Computed properties of VMnAs2 (P-3m1)

This crystal was modelled from VCrAs2 (P-3m1; itself made from CrAs by substitution) by replacing Cr by Mn.

We optimised the atoms and lattice with plane-wave PBE in VASP, keeping the symmetry. For comparison we relaxed it with the machine-learned potential MACE-MPA-0.

Computing times, on virtual CPUs of a shared server
Method | k-points | One run
PBE (VASP) | 11×11×6 | 3.2 min on 2 CPUs
MACE-MPA-0 | n/a | under 1 s on 1 CPU
One run is the wall time to compute the 4-atom cell from scratch, at fixed geometry with those k-points, plus any analysis of its bands, orbitals and charges, which differs between methods.

A machine-learned potential finds that this structure, once disturbed, distorts and gains at least 47 meV per atom. The density of states is a broadened average over interpolated bands, and can be 20% or more from the value at the Fermi level itself. The formation energy's elemental references include antiferromagnetic fcc Mn. The Fermi velocity is from interpolated bands, which at times puts it 10 to 20% too low. Bulk VMnAs2 was computed with parallel spins. At its relaxed geometry under PBE, one antiparallel start ends about 20 meV per magnetic atom higher, and no other order was tried.

Property | PBE | MACE-MPA-0
Formation energy (eV/atom) | −0.347 | −0.333
Spin moment per atom (μB) | 0.86 | n/a
Volume per atom (Å³) | 15.83 | 15.85
Bulk modulus (GPa) | n/a | 55
Density of states at E_F (states/eV per atom) | 0.74 | n/a
Mean Fermi velocity (10⁵ m/s) | 2.6 | n/a

It has no band gap in PBE, and the states at the Fermi level are mainly V d and Mn d.

At 0 K, MACE-MPA-0 finds it unstable, with imaginary vibration in a supercell of 32 atoms (down to 105i cm⁻¹).

{"space_group": "P-3m1 (No. 164)", "abc_angstrom": [3.555, 3.555, 5.788], "angles": [90, 90, 120], "sites": [["V", "1a", 0, 0, 0], ["Mn", "1b", 0, 0, 0.5], ["As", "2d", 0.3333, 0.6667, 0.257]]}